Crystal record: Pd5Zn (P-62m)

The starting structure is a calculated one, made by putting other elements into a structure from the Materials Project or the Crystallography Open Database and relaxing it with the learned potential PET-OMat.

How was it computed?
r2SCAN: meta-GGA DFT (our DFT code), gave the structure
PBEsol: plane-wave DFT (our DFT code), relaxed for itself

Computing times, on virtual CPUs of a shared AMD EPYC server
Method | k-points | One run
r2SCAN (our DFT code) | 9×9×8 | 62 s on 1 CPU
PBEsol (our DFT code) | 9×9×8 | 25 s on 1 CPU
mBEEF (VASP) | 9×9×8 | not given
rSCAN (GPAW) | 9×9×8 | not given
HSE06 (our DFT code) | 7×7×7 | 58 s on 4 CPUs
One run is the wall time to compute the 6-atom cell from scratch, at fixed geometry with those k-points, plus any analysis of its bands, orbitals and charges, which differs between methods.

The plasma energy is the unscreened one, from the bands' slopes on the Fermi surface, which was sampled on a fine grid of its own, and not on the k-mesh. It is not the plasmon's energy, which is shifted by transitions between bands. Among metals that have been measured, Drude fits to optical data mostly come within 10% of such values for simple and noble metals. They are up to about 40% lower for transition metals and their compounds, and lower still for strongly correlated ones. The mean over directions is a root mean square. The resistivity is only the part that phonons cause in a perfect, ordered crystal, by the Boltzmann equation with harmonic phonons and no thermal expansion. In tests, half of 74 compounds measured 1.1 to 2 times r2SCAN's value, or 1.2 to 2.1 times PBEsol's, in part from their defects. A quarter measured more, carbides often several times as much, and a few about a third less than was computed. The mean over directions is the inverse of the mean conductivity, and is near a polycrystal's value.

Where are the atoms?
data_Pd5Zn
_symmetry_space_group_name_H-M 'P-62m'
_symmetry_Int_Tables_number 189
_cell_length_a 4.751
_cell_length_b 4.751
_cell_length_c 4.511
_cell_angle_alpha 90
_cell_angle_beta 90
_cell_angle_gamma 120
loop_
_atom_site_label
_atom_site_fract_x
_atom_site_fract_y
_atom_site_fract_z
Zn1 0 0 0
Pd1 0.3333 0.6667 0
Pd2 0 0.3294 0.5

What does the calculation predict?
Method | Formation energy (eV/atom) | Volume per atom (Å³) | Resistivity from phonons at 300 K (mean over directions), in μΩ cm | Drude plasma energy (mean over directions), in eV
r2SCAN | −0.219 | 14.70 | 24.5 | 3.62
PBEsol | −0.202 | 14.37 | 22.8 | 3.76

It has no band gap in r2SCAN, and the states at the Fermi level are mainly Pd d. It has none in HSE06 either.

What is known of its stability?
At 0 K, r2SCAN finds no imaginary vibration in a supercell of 162 atoms.